Relaxed structures: Ag4TeO5

Films of Ag4TeO5 were cut with (001) or (100) faces. Each has the bulk's composition, and bare surfaces. Indices refer to the conventional cell of the ordered crystal (I4/m). The in-plane lattice was held at the bulk's, and all atoms relaxed.

The (001) surface of Ag4TeO5 (I4/m), 7.8 Å film, relaxed in r2SCAN:
40
Lattice="8.3955 0 0 0 8.3955 0 0 0 18.8507" pbc="T T F"
O 4.3 2.303 6.171
O 2.303 4.095 6.171
O 6.092 4.3 6.171
O 4.095 6.092 6.171
Te 4.198 4.198 6.425
Ag 2.423 1.186 6.626
Ag 7.21 2.423 6.626
Ag 1.186 5.972 6.626
Ag 5.972 7.21 6.626
O 0 0 6.683
Ag 5.064 1.237 8.079
Ag 1.237 3.331 8.079
Ag 7.159 5.064 8.079
Ag 3.331 7.159 8.079
O 4.198 4.198 8.276
Te 0 0 8.586
O 1.9 0.384 8.716
O 8.012 1.9 8.716
O 0.384 6.496 8.716
O 6.496 8.012 8.716
O 4.581 2.298 10.135
O 2.298 3.814 10.135
O 6.098 4.581 10.135
O 3.814 6.098 10.135
Te 4.198 4.198 10.265
O 0 0 10.575
Ag 2.961 0.866 10.771
Ag 7.529 2.961 10.771
Ag 0.866 5.434 10.771
Ag 5.434 7.529 10.771
Ag 5.384 1.775 12.224
Ag 1.775 3.012 12.224
O 4.198 4.198 12.168
Ag 6.621 5.384 12.224
Ag 3.012 6.621 12.224
Te 0 0 12.425
O 1.895 0.103 12.679
O 8.293 1.895 12.679
O 0.103 6.501 12.679
O 6.501 8.293 12.679

The (001) surface of Ag4TeO5 (I4/m), 7.8 Å film, relaxed in PBEsol:
40
Lattice="8.2936 0 0 0 8.2936 0 0 0 18.8507" pbc="T T F"
O 4.002 2.194 6.209
O 6.099 4.002 6.209
O 2.194 4.292 6.209
O 4.292 6.099 6.209
Te 4.147 4.147 6.32
Ag 2.197 1.062 6.593
Ag 7.232 2.197 6.593
Ag 1.062 6.097 6.593
Ag 6.097 7.232 6.593
O 0 0 6.748
Ag 4.973 1.209 7.934
Ag 1.209 3.321 7.934
Ag 7.084 4.973 7.934
Ag 3.321 7.084 7.934
O 4.147 4.147 8.184
Te 0 0 8.73
O 1.944 0.227 8.821
O 8.066 1.944 8.821
O 0.227 6.35 8.821
O 6.35 8.066 8.821
O 4.374 2.203 10.03
O 2.203 3.92 10.03
O 6.091 4.374 10.03
O 3.92 6.091 10.03
Te 4.147 4.147 10.121
O 0 0 10.667
Ag 2.937 0.826 10.917
Ag 7.468 2.937 10.917
Ag 0.826 5.356 10.917
Ag 5.356 7.468 10.917
O 4.147 4.147 12.102
Ag 5.209 1.95 12.258
Ag 1.95 3.085 12.258
Ag 6.344 5.209 12.258
Ag 3.085 6.344 12.258
Te 0 0 12.531
O 6.341 0.145 12.642
O 0.145 1.953 12.642
O 8.149 6.341 12.642
O 1.953 8.149 12.642

The (100) surface of Ag4TeO5 (I4/m), 12.4 Å film, relaxed in r2SCAN:
30
Lattice="8.3955 0 0 0 3.9011 0 0 0 24.8473" pbc="T T F"
O 5.282 1.951 6.669
Ag 7.4 1.951 7.215
O 2.502 1.951 7.328
Ag 1.39 0 7.383
Te 4.25 1.951 8.219
O 4.115 0 8.378
Ag 7.145 0 9.263
O 5.904 1.951 9.28
Ag 0.953 1.951 9.368
O 3.305 1.951 9.953
O 0.698 0 10.624
Ag 3.2 0 11.141
Ag 5.318 1.951 11.515
O 6.591 0 11.744
Te 0 0 12.424
O 0 1.951 12.424
O 1.804 0 13.103
Ag 3.077 1.951 13.332
Ag 5.195 0 13.706
O 7.698 0 14.223
O 5.09 1.951 14.894
Ag 7.442 1.951 15.479
Ag 1.25 0 15.585
O 2.492 1.951 15.568
O 4.281 0 16.469
Te 4.145 1.951 16.628
Ag 7.006 0 17.465
O 5.894 1.951 17.519
Ag 0.995 1.951 17.633
O 3.114 1.951 18.178

The (100) surface of Ag4TeO5 (I4/m), 12.4 Å film, relaxed in PBEsol:
30
Lattice="8.2936 0 0 0 3.9003 0 0 0 24.8473" pbc="T T F"
O 5.283 1.95 6.723
O 2.464 1.95 7.333
Ag 7.364 1.95 7.255
Ag 1.322 0 7.481
Te 4.199 1.95 8.257
O 4.035 0 8.442
Ag 7.088 0 9.237
Ag 0.895 1.95 9.417
O 5.841 1.95 9.367
O 3.209 1.95 10.006
O 0.81 0 10.656
Ag 3.232 0 11.174
O 6.514 0 11.633
Ag 5.28 1.95 11.563
Te 0 0 12.424
O 0 1.95 12.424
O 1.78 0 13.215
Ag 3.013 1.95 13.285
Ag 5.062 0 13.674
O 7.483 0 14.191
O 5.085 1.95 14.842
Ag 7.398 1.95 15.43
O 2.453 1.95 15.481
Ag 1.205 0 15.611
O 4.258 0 16.406
Te 4.095 1.95 16.591
Ag 6.972 0 17.366
O 5.829 1.95 17.514
Ag 0.93 1.95 17.593
O 3.011 1.95 18.125
